Relaxed structures: RuNiCl6

Biaxial strain was applied to a sheet of RuNiCl6 in its plane. Positive strain is tensile. Only the atoms relaxed in the strained cells.

A sheet of RuNiCl6, -1% biaxial strain in its plane, relaxed in PBEsol (GPAW):
8
Lattice="5.8215 0 0 -2.9108 5.0416 0 0 0 15.6724" pbc="T T F"
Cl -0.986 1.772 6.561
Cl 1.869 3.302 6.561
Cl -0.884 5.009 6.561
Ru 2.911 1.681 7.836
Ni 0 3.361 7.836
Cl 0.986 1.772 9.111
Cl -1.869 3.302 9.111
Cl 0.884 5.009 9.111

A sheet of RuNiCl6, -0.5% biaxial strain in its plane, relaxed in PBEsol (GPAW):
8
Lattice="5.8509 0 0 -2.9255 5.067 0 0 0 15.6724" pbc="T T F"
Cl -0.995 1.785 6.566
Cl 1.877 3.313 6.566
Cl -0.882 5.036 6.566
Ru 2.925 1.689 7.836
Ni 0 3.378 7.836
Cl 0.995 1.785 9.106
Cl -1.877 3.313 9.106
Cl 0.882 5.036 9.106

A sheet of RuNiCl6, +0.5% biaxial strain in its plane, relaxed in PBEsol (GPAW):
8
Lattice="5.9097 0 0 -2.9549 5.118 0 0 0 15.6724" pbc="T T F"
Cl -1.013 1.811 6.575
Cl 1.893 3.335 6.575
Cl -0.879 5.09 6.575
Ru 2.955 1.706 7.836
Ni 0 3.412 7.836
Cl 1.013 1.811 9.097
Cl -1.893 3.335 9.097
Cl 0.879 5.09 9.097

A sheet of RuNiCl6, +1% biaxial strain in its plane, relaxed in PBEsol (GPAW):
8
Lattice="5.9391 0 0 -2.9696 5.1434 0 0 0 15.6724" pbc="T T F"
Cl -1.022 1.825 6.58
Cl 1.9 3.346 6.58
Cl -0.878 5.117 6.58
Ru 2.97 1.714 7.836
Ni 0 3.429 7.836
Cl 1.022 1.825 9.093
Cl -1.9 3.346 9.093
Cl 0.878 5.117 9.093
